Relaxed structures: WMo3Se4Te4

In WMo3Se4Te4, one Mo atom in 6 (site 3 of 3) was replaced by Fe, In or Ta. All runs used one cell of 24 atoms, in which the atoms and the lattice relaxed.

Fe substituting for Mo (site 3 of 3) in WMo3Se4Te4 (Pmm2), 1 in 6, relaxed in r2SCAN+rVV10:
{"group": "Amm2", "cell": {"a": 13.59, "b": 6.83, "c": 11.939}, "sites": [["Fe", "2b", 0.5, 0, 0.3043], ["Mo", "2b", 0.5, 0, 0.8215], ["Mo", "4d", 0, 0.25, 0.9139], ["Mo", "4e", 0.5, 0.2498, 0.0961], ["Se", "4c", 0.1211, 0, 0.3367], ["Se", "4c", 0.1215, 0, 0.8369], ["Se", "4c", 0.3766, 0, 0.667], ["Se", "4c", 0.3784, 0, 0.1654], ["Te", "8f", 0.1329, 0.25, 0.0854], ["Te", "8f", 0.3779, 0.2314, 0.4119], ["W", "2a", 0, 0, 0.1762], ["W", "2a", 0, 0, 0.6765]]}

Fe substituting for Mo (site 3 of 3) in WMo3Se4Te4 (Pmm2), 1 in 6, relaxed in rVV10:
{"group": "Amm2", "cell": {"a": 13.609, "b": 6.945, "c": 12.12}, "sites": [["Fe", "2b", 0.5, 0, 0.3036], ["Mo", "2b", 0.5, 0, 0.8206], ["Mo", "4d", 0, 0.2499, 0.9146], ["Mo", "4e", 0.5, 0.2488, 0.0954], ["Se", "4c", 0.1231, 0, 0.3375], ["Se", "4c", 0.1236, 0, 0.8378], ["Se", "4c", 0.3747, 0, 0.6659], ["Se", "4c", 0.3761, 0, 0.1646], ["Te", "8f", 0.1349, 0.25, 0.0862], ["Te", "8f", 0.3759, 0.2327, 0.4111], ["W", "2a", 0, 0, 0.1771], ["W", "2a", 0, 0, 0.6775]]}

In substituting for Mo (site 3 of 3) in WMo3Se4Te4 (Pmm2), 1 in 6, spin-polarized, relaxed in r2SCAN+rVV10:
{"group": "Amm2", "cell": {"a": 13.838, "b": 6.828, "c": 12.194}, "sites": [["In", "2b", 0.5, 0, 0.3112], ["Mo", "2b", 0.5, 0, 0.8115], ["Mo", "4d", 0, 0.2499, 0.9177], ["Mo", "4e", 0.5, 0.2409, 0.0851], ["Se", "4c", 0.1183, 0, 0.84], ["Se", "4c", 0.1185, 0, 0.3404], ["Se", "4c", 0.3705, 0, 0.1533], ["Se", "4c", 0.3824, 0, 0.6559], ["Te", "8f", 0.1293, 0.25, 0.5894], ["Te", "8f", 0.3646, 0.228, 0.918], ["W", "2a", 0, 0, 0.1814], ["W", "2a", 0, 0, 0.6812]]}

In substituting for Mo (site 3 of 3) in WMo3Se4Te4 (Pmm2), 1 in 6, spin-polarized, relaxed in rVV10 (doubtful):
{"group": "Amm2", "cell": {"a": 13.878, "b": 6.903, "c": 12.44}, "sites": [["In", "2b", 0.5, 0, 0.3075], ["Mo", "2b", 0.5, 0, 0.8118], ["Mo", "4d", 0, 0.2499, 0.9188], ["Mo", "4e", 0.5, 0.2466, 0.0844], ["Se", "4c", 0.1201, 0, 0.841], ["Se", "4c", 0.1204, 0, 0.3414], ["Se", "4c", 0.3697, 0, 0.1486], ["Se", "4c", 0.3801, 0, 0.6576], ["Te", "8f", 0.1311, 0.2498, 0.5905], ["Te", "8f", 0.3618, 0.2303, 0.9174], ["W", "2a", 0, 0, 0.1828], ["W", "2a", 0, 0, 0.6827]]}

Ta substituting for Mo (site 3 of 3) in WMo3Se4Te4 (Pmm2), 1 in 6, spin-polarized, relaxed in r2SCAN+rVV10:
{"group": "Amm2", "cell": {"a": 13.698, "b": 6.903, "c": 11.901}, "sites": [["Mo", "2b", 0.5, 0, 0.1831], ["Mo", "4d", 0, 0.25, 0.0793], ["Mo", "4e", 0.5, 0.2448, 0.9195], ["Se", "4c", 0.1197, 0, 0.1565], ["Se", "4c", 0.1197, 0, 0.6564], ["Se", "4c", 0.3768, 0, 0.8445], ["Se", "4c", 0.3815, 0, 0.3449], ["Ta", "2b", 0.5, 0, 0.6847], ["Te", "8f", 0.1317, 0.25, 0.4075], ["Te", "8f", 0.3673, 0.2467, 0.0912], ["W", "2a", 0, 0, 0.3176], ["W", "2a", 0, 0, 0.8176]]}

Ta substituting for Mo (site 3 of 3) in WMo3Se4Te4 (Pmm2), 1 in 6, spin-polarized, relaxed in rVV10:
{"group": "Amm2", "cell": {"a": 13.697, "b": 7.019, "c": 12.089}, "sites": [["Mo", "2b", 0.5, 0, 0.184], ["Mo", "4d", 0, 0.2499, 0.0786], ["Mo", "4e", 0.5, 0.2473, 0.9206], ["Se", "4c", 0.1217, 0, 0.1556], ["Se", "4c", 0.1218, 0, 0.6555], ["Se", "4c", 0.3758, 0, 0.8456], ["Se", "4c", 0.379, 0, 0.3453], ["Ta", "2b", 0.5, 0, 0.6846], ["Te", "8f", 0.134, 0.25, 0.4066], ["Te", "8f", 0.3652, 0.2469, 0.0922], ["W", "2a", 0, 0, 0.3167], ["W", "2a", 0, 0, 0.8168]]}
